Relaxed structures: In2ScAlO6

In In2ScAlO6, one O atom in 18 (next to 1 Al) was replaced by F or Cl. All runs used one cell of 30 atoms, in which the atoms and the lattice relaxed.

F substituting for O (next to 1 Al) in In2ScAlO6 (P-6m2), 1 in 18, relaxed in PBEsol (VASP):
{"group": "P31m", "cell": {"a": 5.851, "c": 12.233}, "sites": [["Al", "1a", 0, 0, 0.9911], ["Al", "2b", "1/3", "2/3", 0.0009], ["F", "1a", 0, 0, 0.147], ["In", "3c", 0, 0.6507, 0.2451], ["In", "3c", 0, 0.6645, 0.7613], ["O", "1a", 0, 0, 0.8428], ["O", "2b", "1/3", "2/3", 0.1541], ["O", "2b", "1/3", "2/3", 0.8491], ["O", "3c", 0, 0.318, 0.3229], ["O", "3c", 0, 0.3333, 0.6736], ["O", "3c", 0, 0.6638, 0.4949], ["O", "3c", 0, 0.674, 0.0028], ["Sc", "3c", 0, 0.3315, 0.5029]]}

Cl substituting for O (next to 1 Al) in In2ScAlO6 (P-6m2), 1 in 18, relaxed in PBEsol (VASP):
{"group": "P31m", "cell": {"a": 5.856, "c": 12.597}, "sites": [["Al", "1a", 0, 0, 0.9714], ["Al", "2b", "1/3", "2/3", 0.9973], ["Cl", "1a", 0, 0, 0.1494], ["In", "3c", 0, 0.6352, 0.2557], ["In", "3c", 0, 0.6599, 0.7585], ["O", "1a", 0, 0, 0.8318], ["O", "2b", "1/3", "2/3", 0.1539], ["O", "2b", "1/3", "2/3", 0.8455], ["O", "3c", 0, 0.3152, 0.3323], ["O", "3c", 0, 0.3327, 0.6729], ["O", "3c", 0, 0.6632, 0.4991], ["O", "3c", 0, 0.6713, 0.9919], ["Sc", "3c", 0, 0.331, 0.5076]]}
